ZrTiFe2Ir2Ga2 (I-4)

ZrTiFe2Ir2Ga2 was modelled from ZrTiFe2Ir2Al2 (P-4m2) by replacing Al by Ga, then rearranging the Ga and Zr atoms into a pattern of space group I-4.

How was it computed?
The geometry is from r2SCAN (VASP, 450 eV cutoff) under symmetry constraints. Values from PBEsol (VASP) and the machine-learned potential PET-OMat-S follow a separate relaxation.

Computing times, on virtual CPUs of a shared Intel Xeon server
Method | k-points | One run
r2SCAN (VASP) | 5×5×5 | not given
r2SCAN (GPAW) | 5×5×5 | 4.8 min on 8 CPUs
PBEsol (VASP) | 5×5×5 | not given
MS-B86bl (VASP) | 5×5×5 | not given
PET-OMat-S | n/a | under 1 s on 1 CPU
One run is the wall time to compute the 16-atom cell from scratch, at fixed geometry with those k-points, plus any analysis of its bands, orbitals and charges, which differs between methods.

The properties listed below are for a state with no moment on Fe. The density of states is a broadened average over interpolated bands, and can be 20% or more from the value at the Fermi level itself.

Where are the atoms?
The crystal is tetragonal, I-4 (No. 82), with a = 6.088 Å, c = 12.190 Å. Its sites are Ga 2c (0, 1/2, 1/4), 2a (0, 0, 0), 4e (0, 0, 0.2546); Zr 2d (1/2, 0, 1/4), 2b (0, 0, 1/2); Ti 4f (0, 1/2, 0.0034); Fe 8g (0.250, 0.258, 0.3761); Ir 8g (0.240, 0.248, 0.1242).

What does the calculation predict?
Property | Method and value
Formation energy (eV/atom) | r2SCAN gives −0.432, PBEsol gives −0.514, PET-OMat-S gives −0.493
Volume per atom (Å³) | r2SCAN gives 14.12, PBEsol gives 13.86, PET-OMat-S gives 14.34
Bulk modulus (GPa) | PET-OMat-S gives 206
Density of states within 0.4 eV of E_F (states/eV per atom) | r2SCAN gives 0.44, PBEsol gives 0.51

It has no band gap in r2SCAN.

What is known of its stability?
At 0 K, PET-OMat-S finds no imaginary vibration in a supercell of 64 atoms. In r2SCAN another ordering, of space group P-4m2, lies 127 meV/atom lower.